Relaxed structures: Ga3Al5N7P

In Ga3Al5N7P, one Al atom in 15 (site 2 of 5) was replaced by Si, Zn or Er. All runs used one cell of 48 atoms, in which the atoms and the lattice relaxed.

Ga3Al5N7P (P3m1), relaxed in PBEsol:
{"group": "P3m1", "cell": {"a": 3.202, "c": 21.186}, "sites": [["Al", "1b", "1/3", "2/3", 0.7668], ["Al", "1c", "2/3", "1/3", 0.1218], ["Al", "1c", "2/3", "1/3", 0.3604], ["Al", "1c", "2/3", "1/3", 0.6506], ["Al", "1c", "2/3", "1/3", 0.8832], ["Ga", "1b", "1/3", "2/3", 0.0029], ["Ga", "1b", "1/3", "2/3", 0.2415], ["Ga", "1b", "1/3", "2/3", 0.4803], ["N", "1b", "1/3", "2/3", 0.0955], ["N", "1b", "1/3", "2/3", 0.3343], ["N", "1b", "1/3", "2/3", 0.8561], ["N", "1c", "2/3", "1/3", 0.2115], ["N", "1c", "2/3", "1/3", 0.4504], ["N", "1c", "2/3", "1/3", 0.7399], ["N", "1c", "2/3", "1/3", 0.9727], ["P", "1b", "1/3", "2/3", 0.5921]]}

Si substituting for Al (site 2 of 5) in Ga3Al5N7P (P3m1), 1 in 15, spin-polarized, relaxed in PBEsol:
{"group": "P31m", "cell": {"a": 5.527, "c": 21.248}, "sites": [["Al", "1a", 0, 0, 0.1167], ["Al", "1a", 0, 0, 0.3486], ["Al", "1a", 0, 0, 0.8801], ["Al", "2b", "1/3", "2/3", 0.1171], ["Al", "2b", "1/3", "2/3", 0.3481], ["Al", "2b", "1/3", "2/3", 0.6381], ["Al", "2b", "1/3", "2/3", 0.8789], ["Al", "3c", 0, 0.6669, 0.2326], ["Ga", "3c", 0, 0.666, 0.9977], ["Ga", "3c", 0, 0.6665, 0.5179], ["Ga", "3c", 0, 0.6704, 0.7602], ["N", "1a", 0, 0, 0.0267], ["N", "1a", 0, 0, 0.2589], ["N", "1a", 0, 0, 0.5564], ["N", "1a", 0, 0, 0.7906], ["N", "2b", "1/3", "2/3", 0.0272], ["N", "2b", "1/3", "2/3", 0.2581], ["N", "2b", "1/3", "2/3", 0.5508], ["N", "2b", "1/3", "2/3", 0.7881], ["N", "3c", 0, 0.6658, 0.9046], ["N", "3c", 0, 0.6672, 0.1429], ["N", "3c", 0, 0.6873, 0.666], ["P", "3c", 0, 0.6664, 0.4083], ["Si", "1a", 0, 0, 0.6387]]}

Er substituting for Al (site 2 of 5) in Ga3Al5N7P (P3m1), 1 in 15, spin-polarized, relaxed in PBEsol:
{"group": "P31m", "cell": {"a": 5.604, "c": 21.189}, "sites": [["Al", "1a", 0, 0, 0.1236], ["Al", "1a", 0, 0, 0.6507], ["Al", "1a", 0, 0, 0.8829], ["Al", "2b", "1/3", "2/3", 0.1194], ["Al", "2b", "1/3", "2/3", 0.3604], ["Al", "2b", "1/3", "2/3", 0.6517], ["Al", "2b", "1/3", "2/3", 0.8833], ["Al", "3c", 0, 0.3332, 0.7672], ["Er", "1a", 0, 0, 0.3533], ["Ga", "3c", 0, 0.3314, 0.0024], ["Ga", "3c", 0, 0.3351, 0.482], ["Ga", "3c", 0, 0.3479, 0.2402], ["N", "1a", 0, 0, 0.2153], ["N", "1a", 0, 0, 0.4596], ["N", "1a", 0, 0, 0.7404], ["N", "1a", 0, 0, 0.9718], ["N", "2b", "1/3", "2/3", 0.2077], ["N", "2b", "1/3", "2/3", 0.4527], ["N", "2b", "1/3", "2/3", 0.741], ["N", "2b", "1/3", "2/3", 0.9726], ["N", "3c", 0, 0.3307, 0.0945], ["N", "3c", 0, 0.3334, 0.8563], ["N", "3c", 0, 0.3878, 0.3311], ["P", "3c", 0, 0.3353, 0.5946]]}
